Relaxed structures: SnGeSi10

Shear strain was applied to SnGeSi10 between [001] and [010]. The strain is the decrease of the right angle between them, in hundredths of a radian. Indices refer to the conventional cell of the ordered crystal (Cm). Only the atoms relaxed in the strained cells.

SnGeSi10 (Cm), +0.75% shear strain between [001] and [010], relaxed in PBE (GPAW):
12
Lattice="-0.0148 -3.9514 0 6.8516 0.0257 0 -3.4264 1.9628 9.6933" pbc="T T T"
Ge 5.692 -1.958 0.801
Si 2.29 0.006 0.98
Si 1.139 -1.97 1.67
Si 4.558 0.018 1.684
Si 1.121 -1.973 4.026
Si 4.573 0.015 4.071
Si 3.394 -1.961 4.815
Si 0.015 0.003 4.802
Si 3.298 -1.967 7.196
Si 0.117 0 7.15
Si 2.276 0.009 8.024
Sn -1.155 -1.974 8.093

SnGeSi10 (Cm), +1.5% shear strain between [001] and [010], relaxed in PBE (GPAW):
12
Lattice="-0.0296 -3.9514 0 6.8516 0.0514 0 -3.419 1.9499 9.6933" pbc="T T T"
Ge 5.684 -1.94 0.801
Si 2.29 0.012 0.98
Si 1.132 -1.964 1.67
Si 4.558 0.035 1.684
Si 1.114 -1.969 4.026
Si 4.573 0.03 4.071
Si 3.387 -1.947 4.815
Si 0.015 0.006 4.802
Si 3.29 -1.959 7.196
Si 0.117 0.001 7.15
Si 2.276 0.017 8.024
Sn -1.163 -1.972 8.093

SnGeSi10 (Cm), +2.25% shear strain between [001] and [010], relaxed in PBE (GPAW):
12
Lattice="-0.0445 -3.9514 0 6.8516 0.0771 0 -3.4116 1.9371 9.6933" pbc="T T T"
Ge 5.677 -1.922 0.801
Si 2.29 0.018 0.98
Si 1.125 -1.958 1.67
Si 4.558 0.053 1.684
Si 1.106 -1.966 4.026
Si 4.573 0.045 4.071
Si 3.379 -1.933 4.815
Si 0.015 0.009 4.802
Si 3.283 -1.95 7.196
Si 0.117 0.001 7.15
Si 2.276 0.026 8.024
Sn -1.17 -1.969 8.093
